Crystal record: C2Sn5Pb (Pmm2)

This crystal was modelled from GeSi3 (Pmmn; itself made from Si by substitution) by replacing Si by Pb, then replacing Ge by C, then replacing 83.3% of the Pb by Sn in an ordered pattern.

How was it computed?
Structure relaxed by r2SCAN in the program VASP. Relaxed separately: the machine-learned potential PET-OMat-S.

Computing times, on virtual CPUs of a shared Intel Xeon server
Method | k-points | One run
r2SCAN (VASP) | 11×5×5 | not given
r2SCAN (GPAW) | 11×5×5 | 4.4 min on 8 CPUs
OFR2 (VASP) | 11×5×5 | not given
PET-OMat-S | n/a | under 1 s on 1 CPU
One run is the wall time to compute the 8-atom cell from scratch, at fixed geometry with those k-points, plus any analysis of its bands, orbitals and charges, which differs between methods.

The cell's proportions changed by 23% as it relaxed. The formation energy's elemental references include diamond-cubic C. The density of states is a broadened average over interpolated bands, and can be 20% or more from the value at the Fermi level itself.

Where are the atoms?
data_C2Sn5Pb
_symmetry_space_group_name_H-M 'Pmm2'
_symmetry_Int_Tables_number 25
_cell_length_a 3.777
_cell_length_b 8.346
_cell_length_c 6.531
_cell_angle_alpha 90
_cell_angle_beta 90
_cell_angle_gamma 90
loop_
_atom_site_label
_atom_site_fract_x
_atom_site_fract_y
_atom_site_fract_z
Sn1 0 0.2282 0.1666
Pb1 0 0.5 0.4664
Sn2 0.5 0.2646 0.8281
Sn3 0.5 0 0.5262
C1 0 0 0.3325
C2 0.5 0.5 0.6855

What is known of its stability?
At 0 K, PET-OMat-S finds no imaginary vibration in a supercell of 32 atoms. In r2SCAN it is unstable against its elements.

What does the calculation predict?
Method | Formation energy (eV/atom) | Volume per atom (Å³) | Bulk modulus (GPa) | Density of states within 0.4 eV of E_F (states/eV per atom)
r2SCAN | 0.672 | 25.74 | n/a | 0.36
PET-OMat-S | 0.653 | 26.14 | 49 | n/a

It has no band gap in r2SCAN, and the states at the Fermi level are mainly Sn p and Sn s. r2SCAN-L in the program VASP has no result, as it failed a test of convergence.